Computed properties of Y4Zn2SnSiN8 (Cm)

Y4Zn2SnSiN8 was derived from Sc2ZnSnN4 (Pm; itself made from GaAlN2 by substitution) by replacing Sc by Y, then replacing 50% of the Sn by Si in an ordered pattern.

We optimised the atoms and lattice with plane-wave PBEsol in VASP, keeping the symmetry. We then ran the hybrid HSE06 (VASP) on the result. For comparison we relaxed it with the machine-learned potential PET-OMat-S+D3(BJ).

Computing times, on virtual CPUs of a shared Intel Xeon server
Method | k-points | One run
PBEsol (VASP) | 5×5×5 | 3.9 min on 8 CPUs
r2SCAN (VASP) | 5×5×5 | 11 min on 8 CPUs
v2-sregTM (VASP) | 5×5×5 | 7.6 min on 8 CPUs
HSE06 (VASP) | 3×3×3 | 30 min on 16 CPUs
N12-SX (VASP) | 3×3×3 | 28 min on 16 CPUs
PET-OMat-S+D3(BJ) | n/a | under 1 s on 1 CPU
One run is the wall time to compute the 16-atom cell from scratch, at fixed geometry with those k-points, plus any analysis of its bands, orbitals and charges, which differs between methods.

Property | PBEsol | HSE06 | PET-OMat-S+D3(BJ)
Band gap (eV) | 0.70 | 1.78 | n/a
Formation energy (eV/atom) | −0.935 | n/a | −0.960
Volume per atom (Å³) | 15.61 | n/a | 15.71
Harmonic-mean electron mass (m_e) | 0.253 | n/a | n/a

In PBEsol the gap is indirect; the valence edge is mainly N p.

At 0 K, PET-OMat-S+D3(BJ) finds a vibration that is very soft or unstable.

The crystal is monoclinic (Cm). Its primitive cell in POSCAR format:
Y4Zn2SnSiN8
1.0
-5.2811 3.4902 -0.107
5.2811 3.4902 0.107
-0.128 -3.4902 -6.7767
N Y Zn Si Sn
8 4 2 1 1
Direct
0.7882 0.8911 0.6793
0.3334 0.3801 0.7134
0.667 0.3288 0.9957
0.1726 0.8146 0.9872
0.6988 0.8206 0.0841
0.2635 0.3853 0.0841
0.7013 0.307 0.4942
0.1872 0.7929 0.4942
0.5683 0.0989 0.6672
0.0966 0.575 0.6717
0.5623 0.1039 0.1692
0.0653 0.6069 0.1692
0.5688 0.5308 0.5869
0.0561 0.0181 0.5869
0.4898 0.4841 0.9739
0.9747 0.0014 0.9761